Relaxed structures: Al4TeSe2S

In Al4TeSe2S, one Se atom in 8 (site 2 of 2) was replaced by P, As or I. All runs used one cell of 32 atoms, in which the atoms and the lattice relaxed.

P substituting for Se (site 2 of 2) in Al4TeSe2S (P3m1), 1 in 8, spin-polarized, relaxed in PBE+D3(BJ) (VASP):
{"group": "P3m1", "cell": {"a": 7.571, "c": 15.864}, "sites": [["Al", "1a", 0, 0, 0.0888], ["Al", "1a", 0, 0, 0.9276], ["Al", "1b", "1/3", "2/3", 0.4185], ["Al", "1b", "1/3", "2/3", 0.5796], ["Al", "3d", 0.0022, 0.5011, 0.9278], ["Al", "3d", 0.0023, 0.5011, 0.0888], ["Al", "3d", 0.316, 0.158, 0.4158], ["Al", "3d", 0.3315, 0.1658, 0.5781], ["P", "1a", 0, 0, 0.349], ["S", "1a", 0, 0, 0.6409], ["S", "3d", 0.5005, 0.0009, 0.639], ["Se", "1c", "2/3", "1/3", 0.1584], ["Se", "3d", 0.1661, 0.3322, 0.1607], ["Se", "3d", 0.5009, 0.0018, 0.3513], ["Te", "1c", "2/3", "1/3", 0.8396], ["Te", "3d", 0.1666, 0.3331, 0.8376]]}

As substituting for Se (site 2 of 2) in Al4TeSe2S (P3m1), 1 in 8, spin-polarized, relaxed in PBE+D3(BJ) (VASP):
{"group": "P3m1", "cell": {"a": 7.597, "c": 15.872}, "sites": [["Al", "1a", 0, 0, 0.088], ["Al", "1a", 0, 0, 0.9271], ["Al", "1b", "1/3", "2/3", 0.4193], ["Al", "1b", "1/3", "2/3", 0.5804], ["Al", "3d", 0.0016, 0.5008, 0.0882], ["Al", "3d", 0.0017, 0.5008, 0.9273], ["Al", "3d", 0.3213, 0.1606, 0.4171], ["Al", "3d", 0.3321, 0.166, 0.5792], ["As", "1a", 0, 0, 0.3435], ["S", "1a", 0, 0, 0.641], ["S", "3d", 0.5003, 0.0007, 0.6397], ["Se", "1c", "2/3", "1/3", 0.158], ["Se", "3d", 0.1662, 0.3324, 0.1595], ["Se", "3d", 0.5008, 0.0016, 0.3522], ["Te", "1c", "2/3", "1/3", 0.8395], ["Te", "3d", 0.1666, 0.3333, 0.8379]]}

I substituting for Se (site 2 of 2) in Al4TeSe2S (P3m1), 1 in 8, spin-polarized, relaxed in PBE+D3(BJ) (VASP):
{"group": "P3m1", "cell": {"a": 7.582, "c": 16.342}, "sites": [["Al", "1a", 0, 0, 0.082], ["Al", "1a", 0, 0, 0.9261], ["Al", "1b", "1/3", "2/3", 0.424], ["Al", "1b", "1/3", "2/3", 0.5815], ["Al", "3d", 0.3393, 0.1696, 0.5826], ["Al", "3d", 0.3937, 0.1968, 0.4297], ["Al", "3d", 0.5002, 0.0004, 0.9259], ["Al", "3d", 0.5004, 0.0008, 0.0822], ["I", "1a", 0, 0, 0.356], ["S", "1a", 0, 0, 0.6356], ["S", "3d", 0.0023, 0.5011, 0.641], ["Se", "1c", "2/3", "1/3", 0.153], ["Se", "3d", 0.0074, 0.5037, 0.3483], ["Se", "3d", 0.1667, 0.3334, 0.1521], ["Te", "1c", "2/3", "1/3", 0.8388], ["Te", "3d", 0.1666, 0.3331, 0.8392]]}
